Monoclinic KNaIn2I4 from first principles

The starting structure is a calculated one from the Alexandria database (agm004782095).

Structure relaxed by HSE06 in our DFT code. Also run on that structure: PBEsol+SOC (VASP). Relaxed separately: r2SCAN (our DFT code) and the machine-learned potential PET-OMAD-S.

Computing times, on virtual CPUs of a shared AMD EPYC server
Method | k-points | One run
HSE06 (our DFT code) | 3×5×3 | 64 s on 2 CPUs
r2SCAN (our DFT code) | 3×5×3 | 60 s on 1 CPU
PBEsol+SOC (VASP) | 3×5×3 | not given
SCAN (GPAW) | 3×5×3 | not given
TASK (VASP) | 3×5×3 | not given
DD-r2SCANH (VASP) | 2×3×2 | not given
PET-OMAD-S | n/a | under 1 s on 1 CPU
One run is the wall time to compute the 8-atom cell from scratch, at fixed geometry with those k-points, plus any analysis of its bands, orbitals and charges, which differs between methods. One run of DD-r2SCANH (VASP) leaves out the run for its permittivity.

The formation energy's elemental references include the I2 molecule.

The crystal is monoclinic (P2/m). Its primitive cell in fractional coordinates:
a, b, c = 8.503, 4.901, 8.569 Å; α, β, γ = 90°, 109.2°, 90°
Na 0.5 0.5 0
K 0 0 0
In 0 0.5 0.5
In 0.5 0 0.5
I 0.2654 0 0.7649
I 0.7346 0 0.2351
I 0.2592 0.5 0.2417
I 0.7408 0.5 0.7583

K has 6 I at 3.48 to 3.49 Å; Na has 6 I at 3.36 to 3.38 Å; In has 6 I at 3.48 to 3.60 Å.

Band gap (eV): HSE06 gives 2.95, r2SCAN gives 2.61, PBEsol+SOC gives 2.08
Formation energy (eV/atom): HSE06 gives −1.061, r2SCAN gives −1.149, PET-OMAD-S gives −0.981
Volume per atom (Å³): HSE06 gives 42.15, r2SCAN gives 41.30, PET-OMAD-S gives 39.06
Bulk modulus (GPa): PET-OMAD-S gives 15
Harmonic-mean hole mass (m_e): r2SCAN gives 0.80
Shear modulus (GPa): PET-OMAD-S gives 6
Debye temperature from elasticity (K): PET-OMAD-S gives 112

In HSE06 the gap is direct. TASK in the program VASP disagrees on the band gap, giving 3.94 eV. The hybrid DD-r2SCANH in the program VASP disagrees on the band gap, giving 3.78 eV.

At 0 K, HSE06 finds no imaginary vibration at the zone centre, though PBEsol in our DFT code finds a vibration that is very soft or unstable.